Relaxed structures: PbHgSe2

In PbHgSe2, every Hg atom was replaced by Mg, Zn or Cd. Each began in the structure of PbHgSe2, and the atoms and the lattice relaxed within its symmetry.

PbZnSe2 (C2/m), unstable to distortion according to a learned potential, relaxed in PBEsol (VASP):
{"group": "C2/m", "cell": {"a": 13.187, "b": 3.992, "c": 7.21, "beta": 100.24}, "sites": [["Pb", "4i", 0.1318, 0.5, 0.3721], ["Se", "2b", 0, 0.5, 0], ["Se", "2c", 0, 0, 0.5], ["Se", "4i", 0.233, 0.5, 0.7914], ["Zn", "4i", 0.1282, 0, 0.8937]]}

PbCdSe2 (C2/m), unstable to distortion according to a learned potential, relaxed in PBEsol (VASP):
{"group": "C2/m", "cell": {"a": 13.715, "b": 4.152, "c": 7.203, "beta": 99.71}, "sites": [["Cd", "4i", 0.1219, 0, 0.8775], ["Pb", "4i", 0.1303, 0.5, 0.3741], ["Se", "2b", 0, 0.5, 0], ["Se", "2c", 0, 0, 0.5], ["Se", "4i", 0.2415, 0.5, 0.7764]]}

PbCdSe2 (C2/m), held on the lattice of PbHgSe2, relaxed in r2SCAN (VASP):
{"group": "C2/m", "cell": {"a": 13.952, "b": 4.208, "c": 7.297, "beta": 98.43}, "sites": [["Cd", "4i", 0.124, 0, 0.8798], ["Pb", "4i", 0.1285, 0.5, 0.3733], ["Se", "2b", 0, 0.5, 0], ["Se", "2c", 0, 0, 0.5], ["Se", "4i", 0.2401, 0.5, 0.7737]]}

PbCdSe2 (C2/m), held on the lattice of PbHgSe2, relaxed in PBEsol (VASP):
{"group": "C2/m", "cell": {"a": 13.803, "b": 4.17, "c": 7.173, "beta": 98.86}, "sites": [["Cd", "4i", 0.1221, 0, 0.8775], ["Pb", "4i", 0.1301, 0.5, 0.374], ["Se", "2b", 0, 0.5, 0], ["Se", "2c", 0, 0, 0.5], ["Se", "4i", 0.241, 0.5, 0.7757]]}
